Relaxed structures: NdTeF

In NdTeF, every Te atom was replaced by S or Se. Each began in the structure of NdTeF, and the atoms and the lattice relaxed within its symmetry.

NdTeF (Cmme), spin-polarized, relaxed in PBEsol (VASP):
{"group": "Cmme", "cell": {"a": 5.825, "b": 5.84, "c": 7.561}, "sites": [["F", "4a", 0.25, 0, 0], ["Nd", "4g", 0, 0.25, 0.8074], ["Te", "4g", 0, 0.25, 0.366]]}

NdSF (Cmme), spin-polarized, relaxed in PBEsol (VASP):
{"group": "Cmme", "cell": {"a": 5.502, "b": 5.504, "c": 6.802}, "sites": [["F", "4a", 0.25, 0, 0], ["Nd", "4g", 0, 0.25, 0.2301], ["S", "4g", 0, 0.25, 0.6469]]}

NdSeF (Cmme), held on the lattice of NdTeF, spin-polarized, relaxed in PBEsol (VASP):
{"group": "Cmme", "cell": {"a": 5.825, "b": 5.84, "c": 7.561}, "sites": [["F", "4a", 0.25, 0, 0], ["Nd", "4g", 0, 0.25, 0.7892], ["Se", "4g", 0, 0.25, 0.3482]]}
